Computed properties of Mg3Al2Se6 (R3)

The starting structure is a calculated one, made by putting other elements into a structure from the Materials Project or the Crystallography Open Database and relaxing it with the learned potential PET-OMat.

VASP relaxed the cell in HSE06, with PBE PAW potentials (Mg, Al, Se), a 370 eV cutoff, Gaussian smearing of 0.02 eV, 25% exact exchange screened at 0.2 1/Å, and energies, forces and stresses corrected to twice the k-points along each axis by r2SCAN's change. A copy was also relaxed with r2SCAN (VASP) and the machine-learned potential PET-OMAD-S.

Computing times, on virtual CPUs of a shared AMD EPYC server
Method | k-points | One run
HSE06 (VASP) | 2×2×2 | 6.4 min on 1 CPU
r2SCAN (VASP) | 5×5×5 | 3.4 min on 2 CPUs
rSCAN (VASP) | 5×5×5 | 2.6 min on 2 CPUs
r2SCAN0 (VASP) | 3×3×3 | 3.5 min on 16 CPUs
PET-OMAD-S | n/a | under 1 s on 1 CPU
One run is the wall time to compute the 11-atom cell from scratch, at fixed geometry with those k-points, plus any analysis of its bands, orbitals and charges, which differs between methods. Semilocal runs correct the energies, forces and stresses of HSE06 (VASP) and r2SCAN0 (VASP) for a coarse k-mesh, and a single run's time leaves them out.

The HSE06 k-mesh is coarse, which can put its gap about 0.1 eV off.

{"space_group": "R3 (No. 146, hexagonal axes)", "abc_angstrom": [7.162, 7.162, 19.676], "angles": [90, 90, 120], "sites": [["Mg", "9b", 0.3526, 0.0249, 0.333], ["Al", "3a", 0, 0, 0.1686], ["Al", "3a", 0, 0, 0.5051], ["Se", "3a", 0, 0, 0.2906], ["Se", "3a", 0, 0, 0.628], ["Se", "3a", 0, 0, 0.9462], ["Se", "9b", 0.0325, 0.335, 0.1312]]}

Property | Method and value
Band gap (eV) | HSE06 gives 3.15, r2SCAN gives 2.75
Formation energy (eV/atom) | HSE06 gives −1.210, r2SCAN gives −1.243, PET-OMAD-S gives −1.007
Volume per atom (Å³) | HSE06 gives 26.49, r2SCAN gives 26.41, PET-OMAD-S gives 26.04
Bulk modulus (GPa) | HSE06 gives 35, r2SCAN gives 37, PET-OMAD-S gives 32

In HSE06 the gap is nearly direct; the conduction edge is mainly Se s and Al s. r2SCAN0 typically makes a semiconductor's gap 0.7 eV too wide. The hybrid r2SCAN0 in the program VASP disagrees on the band gap, giving 4.21 eV.

At 0 K, PBEsol in the program VASP finds no imaginary vibration at the zone centre.